Relaxed structures: NbWS4

One point defect at a time was put into NbWS4: W-on-Nb antisite; W vacancy; W interstitial. The perfect cell has 24 atoms. Its lattice was held, and the atoms relaxed.

A neutral W interstitial in NbWS4 (P-6m2), 24-atom cell, relaxed in PBE+D3(BJ) (VASP):
{"group": "P3m1", "cell": {"a": 6.447, "c": 11.994}, "sites": [["Nb", "1c", "2/3", "1/3", 0.9885], ["Nb", "3d", 0.1672, 0.3343, 0.0047], ["S", "1b", "1/3", "2/3", 0.138], ["S", "1b", "1/3", "2/3", 0.8718], ["S", "1c", "2/3", "1/3", 0.3747], ["S", "1c", "2/3", "1/3", 0.6352], ["S", "3d", 0.1584, 0.3168, 0.3715], ["S", "3d", 0.1695, 0.339, 0.6312], ["S", "3d", 0.3256, 0.1628, 0.8649], ["S", "3d", 0.3652, 0.1826, 0.1343], ["W", "1a", 0, 0, 0.2109], ["W", "1b", "1/3", "2/3", 0.4989], ["W", "3d", 0.3357, 0.1678, 0.5047]]}
